Relaxed structures: Cd2AsI

Biaxial strain was applied to Cd2AsI in the (10-10) plane. Positive strain is tensile. Indices refer to the conventional cell of the ordered crystal (R-3m). The atoms and the rest of the lattice relaxed, so that the only stress is the imposed one.

Cd2AsI (R-3m), -2% biaxial strain in the (10-10) plane, relaxed in PBEsol (VASP):
{"group": "C2/m", "cell": {"a": 7.32, "b": 4.059, "c": 7.296, "beta": 109.86}, "sites": [["As", "2a", 0, 0, 0], ["Cd", "4i", 0.2368, 0.5, 0.1937], ["I", "2d", 0, 0.5, 0.5]]}

Cd2AsI (R-3m), -1% biaxial strain in the (10-10) plane, relaxed in PBEsol (VASP):
{"group": "C2/m", "cell": {"a": 7.244, "b": 4.1, "c": 7.349, "beta": 109.37}, "sites": [["As", "2a", 0, 0, 0], ["Cd", "4i", 0.234, 0.5, 0.1935], ["I", "2d", 0, 0.5, 0.5]]}

Cd2AsI (R-3m), +1% biaxial strain in the (10-10) plane, relaxed in PBEsol (VASP):
{"group": "C2/m", "cell": {"a": 7.106, "b": 4.183, "c": 7.446, "beta": 108.22}, "sites": [["As", "2a", 0, 0, 0], ["Cd", "4i", 0.2276, 0.5, 0.1928], ["I", "2d", 0, 0.5, 0.5]]}

Cd2AsI (R-3m), +2% biaxial strain in the (10-10) plane, relaxed in PBEsol (VASP):
{"group": "C2/m", "cell": {"a": 7.045, "b": 4.224, "c": 7.489, "beta": 107.51}, "sites": [["As", "2a", 0, 0, 0], ["Cd", "4i", 0.2238, 0.5, 0.1921], ["I", "2d", 0, 0.5, 0.5]]}

Cd2AsI (R-3m), +2% biaxial strain in the (10-10) plane, other dimensions held, relaxed in PBEsol (VASP):
{"group": "C2/m", "cell": {"a": 7.173, "b": 4.224, "c": 7.532, "beta": 108.51}, "sites": [["As", "2a", 0, 0, 0], ["Cd", "4i", 0.2278, 0.5, 0.1909], ["I", "2d", 0, 0.5, 0.5]]}
